Relaxed structures: Ti4Mo

Films of Ti4Mo were cut with (100), (110) or (101) faces. Each has the bulk's composition, and bare surfaces. Indices refer to the conventional cell of the ordered crystal (I4/m). On the cubic axes of the simpler crystal in which Ti and Mo aren't told apart, (100) is of the type {210}, (110) is of the type {310} and (101) is of the type {521}. The in-plane lattice was held at the bulk's, and all atoms relaxed.

Ti4Mo (I4/m), relaxed in r2SCAN+D3(BJ)-ATM:
{"group": "I4/m", "cell": {"a": 7.212, "c": 3.191}, "sites": [["Mo", "2a", 0, 0, 0], ["Ti", "8h", 0.0901, 0.7201, 0.5]]}

The (100) surface of Ti4Mo (I4/m), 10.7 Å film, relaxed in r2SCAN:
15
Lattice="7.2466 0 0 0 3.2019 0 0 0 23.285" pbc="T T F"
Ti 0.476 1.601 6.826
Ti 5.435 0 7.441
Mo 3.489 1.601 8.142
Ti 1.551 0 8.717
Ti 6.462 1.601 9.437
Ti 4.234 0 10.141
Ti 1.937 1.601 11
Mo 0 0 11.642
Ti 5.309 1.601 12.285
Ti 3.012 0 13.144
Ti 0.785 1.601 13.848
Ti 5.696 0 14.568
Mo 3.758 1.601 15.143
Ti 1.812 0 15.844
Ti 6.77 1.601 16.459

The (100) surface of Ti4Mo (I4/m), 10.7 Å film, relaxed in PBEsol:
15
Lattice="7.1561 0 0 0 3.1673 0 0 0 23.285" pbc="T T F"
Ti 0.507 1.584 6.883
Ti 5.391 0 7.464
Mo 3.484 1.584 8.191
Ti 1.522 0 8.748
Ti 6.384 1.584 9.458
Ti 4.199 0 10.183
Ti 1.931 1.584 10.984
Mo 0 0 11.642
Ti 5.225 1.584 12.3
Ti 2.957 0 13.102
Ti 0.773 1.584 13.827
Ti 5.634 0 14.537
Mo 3.672 1.584 15.094
Ti 1.765 0 15.821
Ti 6.649 1.584 16.401

The (100) surface of Ti4Mo (I4/m), 10.7 Å film, relaxed in r2SCAN+D3(BJ)-ATM:
15
Lattice="7.2122 0 0 0 3.1911 0 0 0 23.285" pbc="T T F"
Ti 0.483 1.596 6.836
Ti 5.409 0 7.445
Mo 3.47 1.596 8.148
Ti 1.539 0 8.732
Ti 6.428 1.596 9.442
Ti 4.215 0 10.157
Ti 1.932 1.596 11.003
Mo 0 0 11.642
Ti 5.28 1.596 12.282
Ti 2.997 0 13.128
Ti 0.784 1.596 13.842
Ti 5.673 0 14.553
Mo 3.742 1.596 15.137
Ti 1.803 0 15.84
Ti 6.729 1.596 16.449

The (110) surface of Ti4Mo (I4/m), 10.1 Å film, relaxed in r2SCAN:
10
Lattice="3.2019 0 0 -1.601 5.1241 0 0 0 21.8259" pbc="T T F"
Ti 1.601 4.173 6.601
Ti 0 1.964 7.436
Mo 0 5.053 8.317
Ti 1.601 3.146 9.352
Ti 0 0.93 10.218
Ti 0 4.194 11.608
Ti 1.601 1.978 12.474
Mo 0 0.071 13.508
Ti 0 3.16 14.39
Ti 1.601 0.951 15.225

The (110) surface of Ti4Mo (I4/m), 10.1 Å film, relaxed in PBEsol:
10
Lattice="3.1673 0 0 -1.5836 5.0602 0 0 0 21.8259" pbc="T T F"
Ti 1.584 4.152 6.635
Ti 0 1.964 7.448
Mo 0 5.01 8.356
Ti 1.584 3.107 9.363
Ti 0 0.942 10.249
Ti 0 4.118 11.577
Ti 1.584 1.953 12.463
Mo 0 0.05 13.47
Ti 0 3.096 14.377
Ti 1.584 0.908 15.191

The (110) surface of Ti4Mo (I4/m), 10.1 Å film, relaxed in r2SCAN+D3(BJ)-ATM:
10
Lattice="3.1911 0 0 -1.5955 5.0998 0 0 0 21.8259" pbc="T T F"
Ti 1.596 4.151 6.608
Ti 0 1.953 7.443
Mo 0 5.028 8.328
Ti 1.596 3.128 9.362
Ti 0 0.928 10.224
Ti 0 4.172 11.602
Ti 1.596 1.972 12.464
Mo 0 0.072 13.498
Ti 0 3.146 14.383
Ti 1.596 0.949 15.218

The (101) surface of Ti4Mo (I4/m), 8.7 Å film, relaxed in r2SCAN:
15
Lattice="5.3684 0.0008 0 -0.4783 5.3471 0 0 0 21.1642" pbc="T T F"
Ti 3.61 4.004 6.743
Ti 0.897 5.044 7.208
Mo 4.434 0.863 7.643
Ti 2.152 2.152 8.35
Ti 4.883 3.22 8.908
Ti 2.481 4.768 9.339
Ti 0.401 0.552 9.933
Mo 3.452 1.753 10.582
Ti 1.136 2.953 11.231
Ti 3.946 4.085 11.826
Ti 2.022 0.286 12.256
Ti 4.753 1.354 12.814
Mo 2.471 2.643 13.521
Ti 0.161 3.808 13.956
Ti 2.817 4.848 14.421

The (101) surface of Ti4Mo (I4/m), 8.7 Å film, relaxed in PBEsol:
15
Lattice="5.3022 0.0001 0 -0.4731 5.281 0 0 0 21.1642" pbc="T T F"
Ti 3.56 3.918 6.778
Ti 0.901 4.975 7.232
Mo 4.388 0.838 7.685
Ti 2.122 2.116 8.359
Ti 4.835 3.2 8.917
Ti 2.447 4.68 9.357
Ti 0.405 0.546 9.948
Mo 3.41 1.731 10.582
Ti 1.112 2.915 11.216
Ti 3.899 4.063 11.807
Ti 1.985 0.261 12.247
Ti 4.697 1.345 12.805
Mo 2.431 2.623 13.479
Ti 0.142 3.767 13.933
Ti 2.786 4.825 14.386

The (101) surface of Ti4Mo (I4/m), 8.7 Å film, relaxed in r2SCAN+D3(BJ)-ATM:
15
Lattice="5.3436 0.0002 0 -0.4766 5.3223 0 0 0 21.1642" pbc="T T F"
Ti 3.596 3.978 6.747
Ti 0.897 5.016 7.21
Mo 4.412 0.867 7.643
Ti 2.133 2.144 8.349
Ti 4.861 3.21 8.917
Ti 2.466 4.745 9.344
Ti 0.397 0.549 9.936
Mo 3.436 1.744 10.582
Ti 1.132 2.939 11.228
Ti 3.93 4.066 11.82
Ti 2.012 0.278 12.247
Ti 4.739 1.344 12.815
Mo 2.46 2.622 13.521
Ti 0.156 3.794 13.954
Ti 2.8 4.833 14.417
